Relaxed structures: CdZnTe2

In CdZnTe2, one Zn atom in 8 was replaced by Mn or Hg. All runs used one cell of 32 atoms, in which the atoms and the lattice relaxed.

CdZnTe2 (P-4m2), relaxed in HSE06 (our DFT code):
{"group": "P-4m2", "cell": {"a": 4.497, "c": 12.708}, "sites": [["Cd", "2g", 0, 0.5, 0.634], ["Te", "1a", 0, 0, 0], ["Te", "1d", 0, 0, 0.5], ["Te", "2f", 0.5, 0.5, 0.2314], ["Zn", "2g", 0, 0.5, 0.1161]]}

CdZnTe2 (P-4m2), relaxed in SG4 (VASP):
{"group": "P-4m2", "cell": {"a": 4.45, "c": 12.518}, "sites": [["Cd", "2g", 0, 0.5, 0.6348], ["Te", "1a", 0, 0, 0], ["Te", "1d", 0, 0, 0.5], ["Te", "2f", 0.5, 0.5, 0.2298], ["Zn", "2g", 0, 0.5, 0.1153]]}

CdZnTe2 (P-4m2), relaxed in r2SCAN+rVV10 (our DFT code):
{"group": "P-4m2", "cell": {"a": 4.456, "c": 12.607}, "sites": [["Cd", "2g", 0, 0.5, 0.6348], ["Te", "1a", 0, 0, 0], ["Te", "1d", 0, 0, 0.5], ["Te", "2f", 0.5, 0.5, 0.2299], ["Zn", "2g", 0, 0.5, 0.1153]]}

Mn substituting for Zn in CdZnTe2 (P-4m2), 1 in 8, spin-polarized, relaxed in HSE06 (our DFT code):
32
Lattice="0 9.0243 0 -9.0216 0 0 4.5108 4.5122 12.7182" pbc="T T T"
Te -9.02 0 -0.001
Te -4.512 0 -0.001
Te -8.972 4.512 0.042
Te -4.56 4.512 0.042
Zn -4.526 2.242 1.491
Zn 0.015 2.242 1.491
Zn -4.526 6.782 1.491
Zn 0.015 6.782 1.491
Te -2.255 2.247 2.934
Te -2.255 6.777 2.934
Te -6.766 2.24 2.97
Te -6.766 6.785 2.97
Cd -2.255 4.512 4.622
Cd -6.766 4.512 4.652
Cd -6.766 9.024 4.692
Cd -2.255 9.024 4.654
Te -4.498 4.512 6.333
Te -0.013 4.512 6.333
Te -4.5 9.024 6.371
Te -0.011 9.024 6.371
Cd -4.492 6.752 8.048
Cd -0.019 6.752 8.048
Cd -4.492 11.297 8.048
Cd -0.019 11.297 8.048
Te 2.255 6.713 9.729
Te 2.255 11.335 9.729
Te -2.255 6.768 9.779
Te -2.255 11.28 9.779
Zn -2.255 4.512 11.242
Zn 2.255 4.512 11.239
Mn 2.255 9.024 11.232
Zn -2.255 9.024 11.25

Mn substituting for Zn in CdZnTe2 (P-4m2), 1 in 8, spin-polarized, relaxed in PBEsol (our DFT code):
32
Lattice="0 8.918 0 -8.9128 0 0 4.4564 4.459 12.5189" pbc="T T T"
Te -8.892 4.459 0.015
Te -4.478 4.459 0.015
Zn -4.464 2.223 1.454
Zn 0.008 2.223 1.454
Zn -4.464 6.695 1.454
Zn 0.008 6.695 1.454
Te -6.685 2.22 2.898
Te -2.228 2.224 2.879
Te -6.685 6.698 2.898
Te -2.228 6.694 2.879
Cd -6.685 4.459 4.572
Cd -2.228 4.459 4.556
Cd -6.685 8.918 4.597
Cd -2.228 8.918 4.577
Te -4.45 4.459 6.245
Te -0.007 4.459 6.245
Te -4.451 8.918 6.269
Te -0.005 8.918 6.269
Cd -4.447 6.678 7.936
Cd -0.01 6.678 7.936
Cd -4.447 11.158 7.936
Cd -0.01 11.158 7.936
Te -2.228 6.689 9.639
Te 2.228 6.664 9.619
Te -2.228 11.147 9.639
Te 2.228 11.172 9.619
Zn -2.228 4.459 11.072
Zn 2.228 4.459 11.068
Zn -2.228 8.918 11.079
Mn 2.228 8.918 11.063
Te 0 4.459 12.517
Te 4.456 4.459 12.517

Mn substituting for Zn in CdZnTe2 (P-4m2), 1 in 8, spin-polarized, relaxed in r2SCAN (our DFT code):
32
Lattice="0 8.9915 0 -8.9874 0 0 4.4937 4.4957 12.6925" pbc="T T T"
Te -8.946 4.496 0.035
Te -4.535 4.496 0.035
Zn -4.507 2.236 1.477
Zn 0.013 2.236 1.477
Zn -4.507 6.756 1.477
Zn 0.013 6.756 1.477
Te -6.741 2.232 2.943
Te -2.247 2.239 2.911
Te -6.741 6.759 2.943
Te -2.247 6.752 2.911
Cd -6.741 4.496 4.632
Cd -2.247 4.496 4.605
Cd -2.247 8.991 4.637
Cd -6.741 8.991 4.672
Te -4.482 4.496 6.322
Te -0.012 4.496 6.322
Te -4.484 8.991 6.359
Te -0.01 8.991 6.359
Cd -4.476 6.727 8.043
Cd -0.018 6.727 8.043
Cd -4.476 11.256 8.043
Cd -0.018 11.256 8.043
Te 2.247 6.695 9.733
Te 2.247 11.288 9.733
Te -2.247 6.744 9.779
Te -2.247 11.239 9.779
Zn -2.247 4.496 11.229
Zn 2.247 4.496 11.225
Zn -2.247 8.991 11.238
Mn 2.247 8.991 11.214
Te -4.493 4.496 12.691
Te -0.001 4.496 12.691

Mn substituting for Zn in CdZnTe2 (P-4m2), 1 in 8, spin-polarized, relaxed in r2SCAN+rVV10 (our DFT code):
32
Lattice="0 8.9413 0 -8.9367 0 0 4.4683 4.4706 12.611" pbc="T T T"
Te -8.896 4.471 0.035
Te -4.509 4.471 0.035
Zn -4.482 2.223 1.467
Zn 0.014 2.223 1.467
Zn -4.482 6.718 1.467
Zn 0.014 6.718 1.467
Te -6.702 2.219 2.923
Te -2.234 2.226 2.89
Te -6.702 6.723 2.923
Te -2.234 6.715 2.89
Cd -6.702 4.471 4.601
Cd -2.234 4.471 4.572
Cd -6.702 8.941 4.644
Cd -2.234 8.941 4.607
Te -4.456 4.471 6.28
Te -0.012 4.471 6.28
Te -4.458 8.941 6.32
Te -0.01 8.941 6.32
Cd -4.45 6.688 7.992
Cd -0.018 6.688 7.992
Cd -4.45 11.194 7.992
Cd -0.018 11.194 7.992
Te -2.234 6.706 9.719
Te 2.234 6.657 9.672
Te -2.234 11.176 9.719
Te 2.234 11.225 9.672
Mn 2.234 8.941 11.142
Zn -2.234 4.471 11.158
Zn 2.234 4.471 11.156
Zn -2.234 8.941 11.166
Te -4.467 4.471 12.61
Te -0.001 4.471 12.61

Hg substituting for Zn in CdZnTe2 (P-4m2), 1 in 8, relaxed in HSE06 (our DFT code):
32
Lattice="0 9.0369 0 -9.0377 0 0 4.5189 4.5184 12.7396" pbc="T T T"
Te -8.947 4.518 0.089
Te -4.61 4.518 0.089
Zn -4.539 2.232 1.505
Zn 0.02 2.232 1.505
Zn -4.539 6.805 1.505
Zn 0.02 6.805 1.505
Te -2.259 2.245 2.934
Te -2.259 6.792 2.934
Te -6.778 2.234 2.991
Te -6.778 6.803 2.991
Cd -2.259 4.518 4.61
Cd -6.778 4.518 4.661
Cd -6.778 9.037 4.722
Cd -2.259 9.037 4.66
Te -4.497 4.518 6.327
Te -0.022 4.518 6.327
Te -4.5 9.037 6.385
Te -0.019 9.037 6.385
Cd -4.485 6.755 8.05
Cd -0.034 6.755 8.05
Cd -4.485 11.319 8.05
Cd -0.034 11.319 8.05
Te 2.259 6.677 9.694
Te 2.259 11.396 9.694
Te -2.259 6.779 9.799
Te -2.259 11.295 9.799
Zn -2.259 4.518 11.261
Zn 2.259 4.518 11.258
Zn -2.259 9.037 11.271
Hg 2.259 9.037 11.255
Te -4.517 4.518 12.737
Te -0.001 4.518 12.737

Hg substituting for Zn in CdZnTe2 (P-4m2), 1 in 8, relaxed in PBEsol (our DFT code):
32
Lattice="0 8.9444 0 -8.9455 0 0 4.4728 4.4722 12.5525" pbc="T T T"
Te -8.849 4.472 0.099
Te -4.57 4.472 0.099
Zn -4.495 2.205 1.48
Zn 0.022 2.205 1.48
Zn -4.495 6.739 1.48
Zn 0.022 6.739 1.48
Te -6.709 2.207 2.939
Te -2.236 2.22 2.875
Te -6.709 6.737 2.939
Te -2.236 6.725 2.875
Cd -2.236 4.472 4.527
Cd -6.709 4.472 4.586
Cd -2.236 8.944 4.585
Cd -6.709 8.944 4.657
Te -4.447 4.472 6.228
Te -0.025 4.472 6.228
Te -4.451 8.944 6.295
Te -0.022 8.944 6.295
Cd -4.433 6.683 7.936
Cd -0.04 6.683 7.936
Cd -4.433 11.206 7.936
Cd -0.04 11.206 7.936
Te 2.236 6.6 9.552
Te 2.236 11.289 9.552
Te -2.236 6.711 9.672
Te -2.236 11.178 9.672
Zn -2.236 4.472 11.102
Zn 2.236 4.472 11.098
Zn -2.236 8.944 11.114
Hg 2.236 8.944 11.092
Te -4.472 4.472 12.548
Te -0.001 4.472 12.548

Hg substituting for Zn in CdZnTe2 (P-4m2), 1 in 8, relaxed in r2SCAN (our DFT code):
32
Lattice="0 9.0112 0 -9.0122 0 0 4.5061 4.5056 12.7141" pbc="T T T"
Te -8.912 4.506 0.099
Te -4.607 4.506 0.099
Zn -4.529 2.222 1.496
Zn 0.023 2.222 1.496
Zn -4.529 6.789 1.496
Zn 0.023 6.789 1.496
Te -2.253 2.237 2.907
Te -2.253 6.775 2.907
Te -6.759 2.223 2.973
Te -6.759 6.789 2.973
Cd -6.759 4.506 4.641
Cd -2.253 4.506 4.583
Cd -2.253 9.011 4.641
Cd -6.759 9.011 4.715
Te -4.48 4.506 6.308
Te -0.026 4.506 6.308
Te -4.484 9.011 6.376
Te -0.022 9.011 6.376
Cd -4.466 6.732 8.041
Cd -0.04 6.732 8.041
Cd -4.466 11.29 8.041
Cd -0.04 11.29 8.041
Te 2.253 6.646 9.681
Te 2.253 11.376 9.681
Te -2.253 6.76 9.8
Te -2.253 11.262 9.8
Zn -2.253 4.506 11.248
Zn 2.253 4.506 11.243
Hg 2.253 9.011 11.239
Zn -2.253 9.011 11.26
Te -4.505 4.506 12.71
Te -0.001 4.506 12.71

Hg substituting for Zn in CdZnTe2 (P-4m2), 1 in 8, relaxed in SG4 (VASP):
32
Lattice="0 8.9452 0 -8.9471 0 0 4.4735 4.4726 12.5491" pbc="T T T"
Te -8.85 4.473 0.101
Te -4.571 4.473 0.101
Zn -4.495 2.205 1.477
Zn 0.021 2.205 1.477
Zn -4.495 6.74 1.477
Zn 0.021 6.74 1.477
Te -6.71 2.205 2.932
Te -2.237 2.219 2.867
Te -6.71 6.74 2.932
Te -2.237 6.727 2.867
Cd -2.237 4.473 4.519
Cd -6.71 4.473 4.578
Cd -2.237 8.945 4.581
Cd -6.71 8.945 4.657
Te -4.448 4.473 6.223
Te -0.025 4.473 6.223
Te -4.45 8.945 6.295
Te -0.023 8.945 6.295
Cd -4.432 6.681 7.937
Cd -0.042 6.681 7.937
Cd -4.432 11.21 7.937
Cd -0.042 11.21 7.937
Te 2.237 6.599 9.555
Te 2.237 11.292 9.555
Te -2.237 6.711 9.677
Te -2.237 11.179 9.677
Zn -2.237 4.473 11.104
Zn 2.237 4.473 11.1
Zn -2.237 8.945 11.115
Hg 2.237 8.945 11.092
Te -4.473 4.473 12.544
Te -0.001 4.473 12.544

Hg substituting for Zn in CdZnTe2 (P-4m2), 1 in 8, relaxed in r2SCAN+rVV10 (our DFT code):
32
Lattice="0 8.9596 0 -8.9612 0 0 4.4806 4.4798 12.6318" pbc="T T T"
Te -8.862 4.48 0.1
Te -4.58 4.48 0.1
Zn -4.504 2.209 1.485
Zn 0.023 2.209 1.485
Zn -4.504 6.751 1.485
Zn 0.023 6.751 1.485
Te -2.24 2.222 2.884
Te -2.24 6.737 2.884
Te -6.721 2.208 2.953
Te -6.721 6.752 2.953
Cd -2.24 4.48 4.548
Cd -6.721 4.48 4.61
Cd -2.24 8.96 4.609
Cd -6.721 8.96 4.689
Te -4.454 4.48 6.265
Te -0.027 4.48 6.265
Te -4.457 8.96 6.337
Te -0.024 8.96 6.337
Cd -4.439 6.692 7.99
Cd -0.042 6.692 7.99
Cd -4.439 11.227 7.99
Cd -0.042 11.227 7.99
Te 2.24 6.607 9.618
Te 2.24 11.312 9.618
Te -2.24 6.722 9.741
Te -2.24 11.197 9.741
Zn -2.24 4.48 11.176
Zn 2.24 4.48 11.174
Zn -2.24 8.96 11.187
Hg 2.24 8.96 11.166
Te -4.479 4.48 12.627
Te -0.002 4.48 12.627
